Relaxed structures: Si2C3

Biaxial strain was applied to Si2C3 in the (010) plane. Positive strain is tensile. The atoms and the rest of the lattice relaxed, so that the only stress is the imposed one.

Si2C3 (Imma), unstable to distortion according to a learned potential, relaxed in HSE06+D3(BJ):
{"group": "Imma", "cell": {"a": 2.49, "b": 19.302, "c": 4.335}, "sites": [["C", "4e", 0, 0.25, 0.1493], ["C", "8h", 0, 0.0005, 0.8334], ["Si", "8h", 0, 0.1563, 0.9945]]}

Si2C3 (Imma), +0.8% biaxial strain in the (010) plane, relaxed in r2SCAN+D3(BJ):
{"group": "Imma", "cell": {"a": 2.515, "b": 20.021, "c": 4.402}, "sites": [["C", "4e", 0, 0.25, 0.8488], ["C", "8h", 0, 0.0002, 0.1661], ["Si", "8h", 0, 0.1594, 0.0094]]}

Si2C3 (Imma), +0.8% biaxial strain in the (010) plane, relaxed in rVV10:
{"group": "Imma", "cell": {"a": 2.54, "b": 20.577, "c": 4.452}, "sites": [["C", "4e", 0, 0.25, 0.1535], ["C", "8h", 0, 0.0001, 0.8339], ["Si", "8h", 0, 0.1607, 0.9907]]}

Si2C3 (Imma), +0.8% biaxial strain in the (010) plane, relaxed in r2SCAN+D3(BJ)-ATM:
{"group": "Imma", "cell": {"a": 2.517, "b": 20.207, "c": 4.401}, "sites": [["C", "4e", 0, 0.25, 0.1512], ["C", "8h", 0, 0.0001, 0.8339], ["Si", "8h", 0, 0.1602, 0.9906]]}

Si2C3 (Imma), +0.8% biaxial strain in the (010) plane, relaxed in HSE06+D3(BJ):
{"group": "Imma", "cell": {"a": 2.51, "b": 19.181, "c": 4.37}, "sites": [["C", "4e", 0, 0.25, 0.1502], ["C", "8h", 0, 0.0006, 0.8333], ["Si", "8h", 0, 0.1559, 0.9944]]}

Si2C3 (Imma), +1.6% biaxial strain in the (010) plane, relaxed in r2SCAN+D3(BJ):
{"group": "Imma", "cell": {"a": 2.535, "b": 19.971, "c": 4.437}, "sites": [["C", "4e", 0, 0.25, 0.152], ["C", "8h", 0, 0.0002, 0.8339], ["Si", "8h", 0, 0.1594, 0.9903]]}

Si2C3 (Imma), +1.6% biaxial strain in the (010) plane, relaxed in rVV10:
{"group": "Imma", "cell": {"a": 2.56, "b": 20.531, "c": 4.487}, "sites": [["C", "4e", 0, 0.25, 0.8458], ["C", "8h", 0, 0.0001, 0.1662], ["Si", "8h", 0, 0.1608, 0.0096]]}

Si2C3 (Imma), +1.6% biaxial strain in the (010) plane, relaxed in r2SCAN+D3(BJ)-ATM:
{"group": "Imma", "cell": {"a": 2.537, "b": 20.138, "c": 4.436}, "sites": [["C", "4e", 0, 0.25, 0.152], ["C", "8h", 0, 0.0002, 0.8339], ["Si", "8h", 0, 0.1601, 0.9903]]}

Si2C3 (Imma), +1.6% biaxial strain in the (010) plane, relaxed in HSE06+D3(BJ):
{"group": "Imma", "cell": {"a": 2.53, "b": 19.082, "c": 4.404}, "sites": [["C", "4e", 0, 0.25, 0.151], ["C", "8h", 0, 0.0007, 0.8333], ["Si", "8h", 0, 0.1555, 0.9943]]}

Si2C3 (Imma), +2.4% biaxial strain in the (010) plane, relaxed in r2SCAN+D3(BJ):
{"group": "Imma", "cell": {"a": 2.555, "b": 19.938, "c": 4.471}, "sites": [["C", "4e", 0, 0.25, 0.1528], ["C", "8h", 0, 0.0003, 0.8338], ["Si", "8h", 0, 0.1595, 0.9901]]}

Si2C3 (Imma), +2.4% biaxial strain in the (010) plane, relaxed in rVV10:
{"group": "Imma", "cell": {"a": 2.58, "b": 20.501, "c": 4.522}, "sites": [["C", "4e", 0, 0.25, 0.1549], ["C", "8h", 0, 0.0002, 0.8338], ["Si", "8h", 0, 0.1608, 0.9902]]}

Si2C3 (Imma), +2.4% biaxial strain in the (010) plane, relaxed in r2SCAN+D3(BJ)-ATM:
{"group": "Imma", "cell": {"a": 2.557, "b": 20.093, "c": 4.471}, "sites": [["C", "4e", 0, 0.25, 0.8472], ["C", "8h", 0, 0.0002, 0.1662], ["Si", "8h", 0, 0.1601, 0.01]]}

Si2C3 (Imma), +2.4% biaxial strain in the (010) plane, relaxed in HSE06+D3(BJ):
{"group": "Imma", "cell": {"a": 2.55, "b": 19.005, "c": 4.439}, "sites": [["C", "4e", 0, 0.25, 0.8481], ["C", "8h", 0, 0.0008, 0.1668], ["Si", "8h", 0, 0.1553, 0.0059]]}

Si2C3 (Imma), +2.4% biaxial strain in the (010) plane, other dimensions held, relaxed in r2SCAN+D3(BJ):
{"group": "Imma", "cell": {"a": 2.555, "b": 20.103, "c": 4.471}, "sites": [["C", "4e", 0, 0.25, 0.1528], ["C", "8h", 0, 0.0002, 0.8338], ["Si", "8h", 0, 0.1602, 0.9899]]}

Si2C3 (Imma), +2.4% biaxial strain in the (010) plane, other dimensions held, relaxed in rVV10:
{"group": "Imma", "cell": {"a": 2.58, "b": 20.643, "c": 4.522}, "sites": [["C", "4e", 0, 0.25, 0.155], ["C", "8h", 0, 0.0001, 0.8338], ["Si", "8h", 0, 0.1614, 0.9901]]}

Si2C3 (Imma), +2.4% biaxial strain in the (010) plane, other dimensions held, relaxed in r2SCAN+D3(BJ)-ATM:
{"group": "Imma", "cell": {"a": 2.557, "b": 20.313, "c": 4.471}, "sites": [["C", "4e", 0, 0.25, 0.8471], ["C", "8h", 0, 0.0002, 0.1662], ["Si", "8h", 0, 0.161, 0.0103]]}

Si2C3 (Imma), +2.4% biaxial strain in the (010) plane, other dimensions held, relaxed in HSE06+D3(BJ):
{"group": "Imma", "cell": {"a": 2.55, "b": 19.303, "c": 4.439}, "sites": [["C", "4e", 0, 0.25, 0.848], ["C", "8h", 0, 0.0006, 0.1667], ["Si", "8h", 0, 0.1566, 0.0055]]}
